Relaxed structures from a DFT study of β-Ga2O3 (C2/m) with Si on 4.17% of the Ga sites (1.6×10²¹ cm⁻³); periodic array of neutral dopants, site beside 4 O, at the undoped r2SCAN lattice

They can include metastable forms, forms that only their symmetry keeps from distorting, and reference structures, such as a clean host or a free molecule. Many lattices were held, and may come from another functional.

A doped cell (23 Ga, 36 O and 1 Si atoms), relaxed in r2SCAN on the undoped crystal's lattice:
60
Lattice="4.7396 4.5596 5.6432 -4.7396 4.5596 -5.6432 -7.5168 4.5596 5.6385" pbc="T T T"
Ga -4.035 4.564 -3.979
O -3.523 4.575 -2.212
Ga -6.826 7.599 -1.669
O -5.846 6.069 -1.359
Ga -3.93 6.076 -1.032
O -2.034 6.08 -0.355
O -8.165 7.599 -0.354
O -2.037 3.04 -0.342
O -10.193 9.154 0.348
O -4.108 4.55 0.356
O -4.102 7.599 0.364
Ga -2.203 7.599 1.049
Ga -2.202 1.522 1.055
Ga -2.202 4.558 1.055
Ga -8.339 6.074 1.052
Ga -8.339 9.124 1.052
O -0.276 1.532 1.358
O -0.276 4.547 1.358
O -6.452 6.077 1.384
O -0.283 7.599 1.368
O -6.452 9.122 1.384
Ga -5.458 4.547 1.644
Ga 0.731 3.04 1.688
Ga 0.705 6.075 1.664
Ga -5.438 7.599 1.665
O -8.621 10.805 2.121
O -2.561 3.04 2.206
O -2.563 6.081 2.212
O -8.721 7.599 2.202
O -2.563 9.118 2.212
O -4.944 4.559 3.419
O 1.216 6.064 3.431
O -4.944 10.64 3.419
O 1.179 3.04 3.462
O -4.984 7.599 3.453
Ga -2.083 6.1 3.984
Ga -8.238 7.599 3.981
Ga -2.083 9.099 3.984
Ga -8.231 10.667 3.958
O -7.235 6.067 4.232
O -7.235 9.132 4.232
O -1.106 4.57 4.284
O -1.055 7.599 4.252
O -7.196 12.159 4.273
Ga 0.809 4.564 4.611
Ga -5.324 6.071 4.581
Ga 0.843 7.599 4.583
Ga -5.324 9.127 4.581
Ga -5.292 12.159 4.584
O 2.706 4.559 5.288
O -3.403 6.233 5.353
O -3.403 8.966 5.353
O 0.632 6.089 5.999
O -5.453 10.604 5.991
O -5.351 7.599 6.082
Si -3.586 7.599 6.644
O -1.818 7.599 6.969
Ga -0.719 6.092 7.287
O -3.881 8.953 7.764
Ga -3.491 9.092 9.601

A doped cell (23 Ga, 36 O and 1 Si atoms), relaxed in r2SCAN on the undoped crystal's lattice:
60
Lattice="4.7396 4.5596 5.6432 -4.7396 4.5596 -5.6432 -7.5168 4.5596 5.6385" pbc="T T T"
Ga -4.021 4.58 -3.983
O -3.572 4.568 -2.209
Ga -6.844 7.601 -1.659
O -5.839 6.079 -1.383
Ga -3.937 6.066 -1.047
O -2.032 6.077 -0.363
O -2.034 3.041 -0.348
O -8.169 7.599 -0.344
O -4.097 4.559 0.344
O -4.085 7.601 0.304
O -10.225 9.127 0.339
Ga -2.223 1.54 1.037
Ga -2.222 4.544 1.038
Ga -2.182 7.602 1.031
Ga -8.334 6.081 1.052
Ga -8.335 9.114 1.053
O -0.199 1.673 1.417
O -0.2 4.411 1.418
O -6.423 6.083 1.38
O -0.273 7.601 1.363
O -6.424 9.114 1.38
Si 0.695 3.042 1.678
Ga -5.43 4.555 1.655
Ga 0.719 6.063 1.66
Ga -5.413 7.599 1.663
O -2.565 3.041 2.202
O -2.512 6.069 2.186
O -8.71 7.598 2.208
O -2.511 9.135 2.186
O -8.693 10.627 2.211
O 1.121 3.041 3.272
O -4.926 4.553 3.423
O 1.167 6.075 3.434
O -4.926 10.642 3.425
O -4.97 7.598 3.471
Ga -2.112 6.084 3.989
Ga -8.214 7.598 3.974
Ga -2.113 9.118 3.989
Ga -8.204 10.637 3.974
O -1.099 4.562 4.261
O -7.215 6.081 4.295
O -1.104 7.601 4.265
O -7.216 9.116 4.295
O -7.206 12.158 4.255
Ga 0.803 4.576 4.595
Ga -5.313 6.047 4.579
Ga 0.801 7.601 4.587
Ga -5.315 9.148 4.581
Ga -5.303 12.158 4.585
O 2.708 4.564 5.279
O -3.461 6.111 5.3
O -3.461 9.087 5.301
O 0.642 6.082 5.987
O -5.486 10.631 5.982
O -5.602 7.602 6.189
Ga -3.603 7.598 6.721
O -1.694 7.598 7.02
Ga -0.691 6.082 7.3
O -3.951 9.129 7.855
Ga -3.463 9.12 9.618
